Relaxed structures: Hf2Zr3N5

One point defect at a time was put into Hf2Zr3N5: N vacancy (site 3 of 3); Zr vacancy (site 1 of 2). The perfect cell has 30 atoms. Its lattice was held, and the atoms relaxed.

A neutral N vacancy (site 3 of 3) in Hf2Zr3N5 (C2/m), 30-atom cell, relaxed in PBEsol (Quantum ESPRESSO):
{"group": "C2/m", "cell": {"a": 10.646, "b": 9.601, "c": 7.847, "beta": 119.57}, "sites": [["Hf", "4i", 0.2038, 0, 0.8068], ["Hf", "8j", 0.1995, 0.3329, 0.7965], ["N", "4h", 0, 0.333, 0.5], ["N", "4i", 0.104, 0.5, 0.9017], ["N", "4i", 0.2037, 0, 0.2967], ["N", "8j", 0.1062, 0.1672, 0.9017], ["N", "8j", 0.2035, 0.3341, 0.297], ["Zr", "2a", 0, 0, 0], ["Zr", "4g", 0, 0.3301, 0], ["Zr", "4i", 0.102, 0.5, 0.4001], ["Zr", "8j", 0.1031, 0.1699, 0.3959]]}

A neutral Zr vacancy (site 1 of 2) in Hf2Zr3N5 (C2/m), 30-atom cell, relaxed in PBEsol (Quantum ESPRESSO):
29
Lattice="5.3229 -4.8004 -0.0005 5.3229 4.8004 -0.0005 -3.8718 0 6.8247" pbc="T T T"
N 3.828 -3.206 0.674
N 3.823 0 0.674
N 3.828 3.206 0.674
Hf 2.422 -1.574 1.415
Hf 7.784 0 1.43
Hf 2.422 1.574 1.415
N 6.333 -1.596 2.019
N 1.01 0 1.953
N 6.333 1.596 2.019
Zr 4.931 -3.26 2.743
Zr 4.931 3.26 2.743
Zr 4.815 0 2.757
N 3.442 -1.655 3.381
N -1.933 0 3.44
N 3.442 1.655 3.381
Zr 1.917 -3.139 4.101
Zr 1.917 3.139 4.101
N 0.397 -1.658 4.825
N 5.744 0 4.775
N 0.397 1.658 4.825
Hf 4.259 -1.551 5.427
Hf -0.916 0 5.408
Hf 4.259 1.551 5.427
N 2.952 -3.203 6.154
N 2.946 0 6.239
N 2.952 3.203 6.154
Zr 1.449 -1.579 6.791
Zr 6.752 0 6.755
Zr 1.449 1.579 6.791
